Hf2GaB (R3m)

This crystal was built from Nb2GaC (R3m) by replacing Nb by Hf, then replacing C by B.

r2SCAN: meta-GGA DFT (our DFT code), gave the structure
HSE06: hybrid DFT (our DFT code), relaxed for itself
PBEsol: plane-wave DFT (our DFT code), relaxed for itself
RPA@r2SCAN: random-phase approximation (VASP), at the r2SCAN geometry

Computing times, on virtual CPUs of a shared AMD EPYC server
Method | k-points | One run
r2SCAN (our DFT code) | 14×14×14 | 2 min on 1 CPU
r2SCAN (VASP) | 14×14×14 | not given
PBEsol (our DFT code) | 14×14×14 | 75 s on 1 CPU
MS-B86bl (VASP) | 14×14×14 | not given
HSE06 (our DFT code) | 13×13×13 | 75 s on 16 CPUs
RPA@r2SCAN (VASP) | n/a | not given
One run is the wall time to compute the 4-atom cell from scratch, at fixed geometry with those k-points, plus any analysis of its bands, orbitals and charges, which differs between methods. The RPA's time for a cell covers about twenty starts of its program, on the primitive cell and several k-meshes, which count as one run.

The RPA's numerical error is about 5 meV per atom in a crystal with a clear gap and 15 in one without, or at times three times that, so it doesn't resolve smaller differences. HSE06 tends to make a metal's bands too wide and its moments too large, so a GGA is often nearer to measurement. The density of states is a broadened average over interpolated bands, and can be 20% or more from the value at the Fermi level itself.

data_Hf2GaB
_symmetry_space_group_name_H-M 'R3m'
_symmetry_Int_Tables_number 160
_cell_length_a 3.375
_cell_length_b 3.375
_cell_length_c 21.278
_cell_angle_alpha 90
_cell_angle_beta 90
_cell_angle_gamma 120
loop_
_atom_site_label
_atom_site_fract_x
_atom_site_fract_y
_atom_site_fract_z
B1 0 0 0.3923
Ga1 0 0 0.5598
Hf1 0 0 0.9993
Hf2 0 0 0.7871

Property | Method and value
Formation energy (eV/atom) | r2SCAN gives −0.464, HSE06 gives −0.468, PBEsol gives −0.429, RPA@r2SCAN gives −0.411
Volume per atom (Å³) | r2SCAN gives 17.49, HSE06 gives 17.72, PBEsol gives 17.09
Density of states within 0.4 eV of E_F (states/eV per atom) | r2SCAN gives 0.68, HSE06 gives 0.53, PBEsol gives 0.78

It has no band gap in r2SCAN, and the states at the Fermi level are mainly Hf d. It has none in HSE06 either.

At 0 K, the machine-learned potential PET-OMat-S finds it unstable, with imaginary vibration in a supercell of 64 atoms (down to 40i cm⁻¹).